Relaxed structures: Ba2LuRuO6

In Ba2LuRuO6, every Lu atom was replaced by Sc, Y, Er or Yb. Each began in the structure of Ba2LuRuO6, and the atoms and the lattice relaxed within its symmetry.

Ba2LuRuO6 (Fm-3m), spin-polarized, not the ground state, relaxed in PBEsol (VASP):
{"group": "Fm-3m", "cell": {"a": 8.226}, "sites": [["Ba", "8c", 0.25, 0.25, 0.25], ["Lu", "4a", 0, 0, 0], ["O", "24e", 0, 0, 0.2624], ["Ru", "4b", 0, 0, 0.5]]}

Ba2YbRuO6 (Fm-3m), spin-polarized, relaxed in PBEsol (VASP):
{"group": "Fm-3m", "cell": {"a": 8.245}, "sites": [["Ba", "8c", 0.25, 0.25, 0.25], ["O", "24e", 0, 0, 0.2631], ["Ru", "4b", 0, 0, 0.5], ["Yb", "4a", 0, 0, 0]]}
